Relaxed structures: Ga2TeSe

The amount of I in Ga2TeSe was varied, by putting it in place of one Te atom in cells of 32 and 16 atoms. In each cell the atoms and the lattice relaxed.

I substituting for Te in Ga2TeSe (P-6m2), 12.5% I, relaxed in PBE+D3(BJ) (GPAW):
{"group": "P3m1", "cell": {"a": 7.893, "c": 16.319}, "sites": [["Ga", "1a", 0, 0, 0.4246], ["Ga", "1a", 0, 0, 0.575], ["Ga", "1b", "1/3", "2/3", 0.0745], ["Ga", "1b", "1/3", "2/3", 0.9235], ["Ga", "3d", 0.3339, 0.167, 0.9238], ["Ga", "3d", 0.334, 0.167, 0.0749], ["Ga", "3d", 0.5021, 0.0042, 0.578], ["Ga", "3d", 0.5151, 0.0302, 0.4275], ["I", "1b", "1/3", "2/3", 0.3481], ["Se", "1a", 0, 0, 0.1424], ["Se", "1a", 0, 0, 0.8566], ["Se", "3d", 0.0005, 0.5002, 0.1428], ["Se", "3d", 0.5, 0, 0.856], ["Te", "1b", "1/3", "2/3", 0.656], ["Te", "3d", 0.3292, 0.1646, 0.3369], ["Te", "3d", 0.3304, 0.1652, 0.6599]]}

I substituting for Te in Ga2TeSe (P-6m2), 25% I, relaxed in PBE+D3(BJ) (GPAW):
16
Lattice="3.916 -0.0232 0.0503 -1.9781 3.3797 -0.0503 0.4232 -0.2443 32.8195" pbc="T T T"
Ga 1.463 3.348 1.178
Se -0.509 2.249 2.284
I 1.346 1.178 5.551
Ga 3.162 0.129 7.467
Ga 0.257 1.806 9.372
Te 2.232 2.904 10.86
Se 0.211 1.833 14.055
Ga 2.156 2.948 15.197
Ga 2.117 2.97 17.654
Se 0.144 1.872 18.765
Te 2.058 3.004 22.017
Ga 0.079 1.909 23.361
Ga 0.044 1.929 25.798
Te 1.988 3.045 27.177
Se -0.028 1.971 30.397
Ga 1.916 3.086 31.541
